Relaxed structures: Ge

Shear strain was applied to pure Ge between [1-100] and [0001]. The strain is the decrease of the right angle between them, in hundredths of a radian. Only the atoms relaxed in the strained cells.

Ge (P63/mmc), +1.5% shear strain between [1-100] and [0001], relaxed in PBE (GPAW):
{"group": "C2/m", "cell": {"a": 7.04, "b": 4.064, "c": 6.699, "beta": 90.86}, "sites": [["Ge", "4i", 0.1661, 0.5, 0.9372], ["Ge", "4i", 0.1672, 0.5, 0.5628]]}

Ge (P63/mmc), +3% shear strain between [1-100] and [0001], relaxed in PBE (GPAW):
{"group": "C2/m", "cell": {"a": 7.041, "b": 4.064, "c": 6.7, "beta": 91.72}, "sites": [["Ge", "4i", 0.1656, 0.5, 0.9372], ["Ge", "4i", 0.1677, 0.5, 0.5628]]}

Ge (P63/mmc), +4.5% shear strain between [1-100] and [0001], relaxed in PBE (GPAW):
{"group": "C2/m", "cell": {"a": 7.042, "b": 4.064, "c": 6.7, "beta": 92.58}, "sites": [["Ge", "4i", 0.1652, 0.5, 0.9371], ["Ge", "4i", 0.1683, 0.5, 0.5629]]}
